Relaxed structures: Mg3Ga

One point defect at a time was put into Mg3Ga: Ga vacancy; Mg interstitial; H interstitial. The perfect cell has 48 atoms. Its lattice was held, and the atoms relaxed.

Mg3Ga (P-6m2), relaxed in PBEsol:
{"group": "P-6m2", "cell": {"a": 3.176, "c": 9.555}, "sites": [["Ga", "1b", 0, 0, 0.5], ["Mg", "1a", 0, 0, 0], ["Mg", "2h", "1/3", "2/3", 0.2635]]}

Mg3Ga (P-6m2), relaxed in r2SCAN:
{"group": "P-6m2", "cell": {"a": 3.187, "c": 9.537}, "sites": [["Ga", "1b", 0, 0, 0.5], ["Mg", "1a", 0, 0, 0], ["Mg", "2h", "1/3", "2/3", 0.2645]]}

A neutral Ga vacancy in Mg3Ga (P-6m2), 48-atom cell, relaxed in PBEsol:
{"group": "R32", "cell": {"a": 11.001, "c": 28.664}, "sites": [["Ga", "6c", 0, 0, 0.3328], ["Ga", "9d", 0, 0.4975, 0], ["Ga", "18f", 0.0269, 0.525, 0.3334], ["Mg", "3b", 0, 0, 0.5], ["Mg", "6c", 0, 0, 0.159], ["Mg", "9e", 0, 0.4969, 0.5], ["Mg", "18f", 0.0004, 0.1659, 0.9323], ["Mg", "18f", 0.0005, 0.6685, 0.9207], ["Mg", "18f", 0.0024, 0.501, 0.8317], ["Mg", "18f", 0.003, 0.1662, 0.253], ["Mg", "18f", 0.0042, 0.1685, 0.4124]]}

A neutral Ga vacancy in Mg3Ga (P-6m2), 48-atom cell, relaxed in r2SCAN:
{"group": "R32", "cell": {"a": 11.039, "c": 28.612}, "sites": [["Ga", "6c", 0, 0, 0.1671], ["Ga", "9e", 0, 0.5015, 0.5], ["Ga", "18f", 0.0232, 0.5222, 0.8333], ["Mg", "3a", 0, 0, 0], ["Mg", "6c", 0, 0, 0.3398], ["Mg", "9d", 0, 0.4965, 0], ["Mg", "18f", 0.0004, 0.1669, 0.4305], ["Mg", "18f", 0.0005, 0.6692, 0.4208], ["Mg", "18f", 0.0018, 0.5008, 0.3321], ["Mg", "18f", 0.0033, 0.1665, 0.7537], ["Mg", "18f", 0.0043, 0.1686, 0.9118]]}

A neutral Mg interstitial in Mg3Ga (P-6m2), 48-atom cell, relaxed in PBEsol:
49
Lattice="-9.5268 5.5003 0 0 -11.0006 0 -3.1756 5.5003 9.5548" pbc="T T T"
Mg -1.435 -8.06 0.016
Mg -3.098 -5.36 0.05
Mg -7.806 -2.588 0.026
Mg -4.634 -2.563 0.033
Mg -6.31 1.943 2.31
Mg -9.414 2.047 2.337
Mg -7.856 4.751 2.316
Mg -1.467 -0.74 2.443
Mg -1.481 -6.162 2.504
Mg -9.316 -3.583 2.511
Mg -6.066 -3.54 2.512
Mg -2.996 -3.408 2.477
Mg -7.898 -0.817 2.517
Mg -4.687 -0.637 2.478
Mg -2.98 2.02 2.529
Mg -4.74 -6.374 2.589
Ga -2.95 -7.096 4.706
Ga -6.657 -5.281 4.735
Ga -3.987 -4.711 4.746
Ga -9.935 -2.036 4.721
Ga -2.96 0.11 4.725
Ga -9.285 0.547 4.728
Ga -4.883 2.199 4.716
Ga -10.833 2.872 4.734
Mg -7.718 3.004 4.725
Ga -9.486 5.503 4.718
Ga -7.393 -2.642 4.754
Ga -4.443 -2.175 4.76
Ga -6.478 0.088 4.756
Mg -11.026 -0.65 6.921
Mg -2.982 2.014 6.888
Mg -4.738 4.618 6.857
Mg -9.302 7.417 6.927
Mg -6.056 -3.532 7.005
Mg -3.006 -3.393 7.024
Mg -7.903 -0.83 6.986
Mg -4.696 -0.655 7.047
Mg -11.002 4.76 6.997
Mg -6.311 1.909 7.139
Mg -9.421 2.039 7.116
Mg -7.836 4.75 7.12
Mg -12.611 0.178 9.419
Mg -4.631 2.931 9.446
Mg -10.972 8.426 9.363
Mg -7.781 -2.612 9.501
Mg -9.39 0.149 9.512
Mg -9.438 5.644 9.504
Mg -12.585 5.679 9.492
Mg -6.209 5.678 9.522

A neutral H interstitial in Mg3Ga (P-6m2), 48-atom cell, relaxed in PBEsol:
{"group": "R3", "cell": {"a": 11.001, "c": 28.664}, "sites": [["Ga", "9b", 0.0005, 0.1687, 0.1661], ["Ga", "9b", 0.0012, 0.1667, 0.8335], ["Ga", "9b", 0.0051, 0.6711, 0.5], ["Ga", "9b", 0.1668, 0.0019, 0.4998], ["H", "3a", 0, 0, 0.0495], ["Mg", "9b", 0.0001, 0.8332, 0.4208], ["Mg", "9b", 0.0001, 0.3345, 0.0877], ["Mg", "9b", 0.0002, 0.1678, 0.0001], ["Mg", "9b", 0.0002, 0.8338, 0.7545], ["Mg", "9b", 0.0006, 0.1665, 0.3328], ["Mg", "9b", 0.0007, 0.3334, 0.245], ["Mg", "9b", 0.001, 0.6667, 0.6668], ["Mg", "9b", 0.0013, 0.8339, 0.5788], ["Mg", "9b", 0.1661, 0.6669, 0.7552], ["Mg", "9b", 0.1662, 0.1658, 0.9127], ["Mg", "9b", 0.1668, 0.6676, 0.9112], ["Mg", "9b", 0.1668, 0.4995, 0.3332]]}

A neutral H interstitial in Mg3Ga (P-6m2), 48-atom cell, relaxed in r2SCAN:
{"group": "R3", "cell": {"a": 11.039, "c": 28.612}, "sites": [["Ga", "9b", 0.0002, 0.1854, 0.0006], ["Ga", "9b", 0.0008, 0.6573, 0.0002], ["Ga", "9b", 0.0017, 0.1729, 0.3332], ["Ga", "9b", 0.1618, 0.4949, 0.3337], ["H", "3a", 0, 0, 0.1109], ["Mg", "9b", 0, 0.8339, 0.0758], ["Mg", "9b", 0.0004, 0.1672, 0.166], ["Mg", "9b", 0.0009, 0.8338, 0.9248], ["Mg", "9b", 0.0011, 0.1662, 0.5003], ["Mg", "9b", 0.0014, 0.8343, 0.7454], ["Mg", "9b", 0.0017, 0.3337, 0.2534], ["Mg", "9b", 0.0023, 0.6675, 0.8333], ["Mg", "9b", 0.0037, 0.3337, 0.4141], ["Mg", "9b", 0.1656, 0.0013, 0.8347], ["Mg", "9b", 0.1659, 0.1651, 0.2547], ["Mg", "9b", 0.1668, 0.1664, 0.5888], ["Mg", "9b", 0.167, 0.1651, 0.4116]]}
